Relaxed structures: PtSnNb2S8

Sheets with different numbers of layers were taken from layered PtSnNb2S8, stacked as in the bulk. Each sheet stands free in vacuum, and its atoms and in-plane lattice relaxed.

PtSnNb2S8 (Pm), relaxed in rVV10:
{"group": "Pm", "cell": {"a": 8.387, "b": 3.552, "c": 8.475, "beta": 95.6}, "sites": [["Nb", "1a", 0.0274, 0, 0.99], ["Nb", "1b", 0.23, 0.5, 0.7658], ["Pt", "1b", 0.7531, 0.5, 0.2435], ["S", "1a", 0.0236, 0, 0.7007], ["S", "1a", 0.4483, 0, 0.7993], ["S", "1a", 0.558, 0, 0.2003], ["S", "1a", 0.9522, 0, 0.2784], ["S", "1b", 0.2271, 0.5, 0.0633], ["S", "1b", 0.2634, 0.5, 0.471], ["S", "1b", 0.7179, 0.5, 0.5242], ["S", "1b", 0.8064, 0.5, 0.9656], ["Sn", "1a", 0.4927, 0, 0.4979]]}

A sheet of PtSnNb2S8 (Pm), 1 layer, relaxed in r2SCAN+rVV10:
12
Lattice="12.249 0 0 0 3.4995 0 0 0 16.2071" pbc="T T F"
S 11.252 1.75 6.537
S 2.04 0 6.844
S 8.275 0 6.771
S 4.958 1.75 6.767
Nb 12.045 0 8.041
Sn 6.135 0 8.176
Pt 3.018 1.75 8.153
Nb 9.387 1.75 8.201
S 0.993 1.75 9.417
S 3.924 0 9.487
S 7.319 1.75 9.623
S 10.273 0 9.711

A sheet of PtSnNb2S8 (Pm), 1 layer, relaxed in rVV10:
12
Lattice="12.4484 0 0 0 3.5502 0 0 0 16.2071" pbc="T T F"
S 11.44 1.775 6.516
S 5.023 1.775 6.74
S 2.052 0 6.826
S 8.437 0 6.759
Nb 12.229 0 8.035
Sn 6.236 0 8.17
Pt 3.058 1.775 8.154
Nb 9.544 1.775 8.208
S 0.99 1.775 9.428
S 3.98 0 9.513
S 7.477 1.775 9.645
S 10.45 0 9.732

A sheet of PtSnNb2S8 (Pm), 2 layers, relaxed in r2SCAN+rVV10:
24
Lattice="12.2598 0 0 0 3.4978 0 0 0 21.8676" pbc="T T F"
S 11.271 1.749 6.513
S 8.284 0 6.716
S 4.936 1.749 6.725
S 2.027 0 6.83
Nb 12.047 0 8.04
Sn 6.143 0 8.109
Pt 3.012 1.749 8.136
Nb 9.398 1.749 8.161
S 3.942 0 9.449
S 0.986 1.749 9.414
S 7.32 1.749 9.565
S 10.249 0 9.672
S 5.067 1.749 12.211
S 2.085 0 12.47
S 8.117 0 12.527
S 11.064 1.749 12.488
Nb 5.863 0 13.717
Pt 9.095 1.749 13.835
Sn 12.228 0 13.917
Nb 3.217 1.749 13.872
S 7.064 1.749 15.089
S 9.99 0 15.182
S 1.155 1.749 15.343
S 4.102 0 15.396

A sheet of PtSnNb2S8 (Pm), 2 layers, relaxed in rVV10:
24
Lattice="12.4645 0 0 0 3.5488 0 0 0 21.8676" pbc="T T F"
S 11.471 1.774 6.516
S 8.452 0 6.722
S 5 1.774 6.721
S 2.04 0 6.84
Sn 6.249 0 8.122
Nb 12.236 0 8.062
Pt 3.053 1.774 8.166
Nb 9.56 1.774 8.186
S 4.004 0 9.498
S 0.983 1.774 9.456
S 7.487 1.774 9.608
S 10.427 0 9.715
S 5.156 1.774 12.162
S 2.142 0 12.433
S 11.238 1.774 12.446
S 8.228 0 12.483
Nb 5.945 0 13.688
Nb 3.276 1.774 13.846
Pt 9.235 1.774 13.81
Sn 12.434 0 13.903
S 7.16 1.774 15.075
S 10.142 0 15.186
S 1.215 1.774 15.346
S 4.175 0 15.391
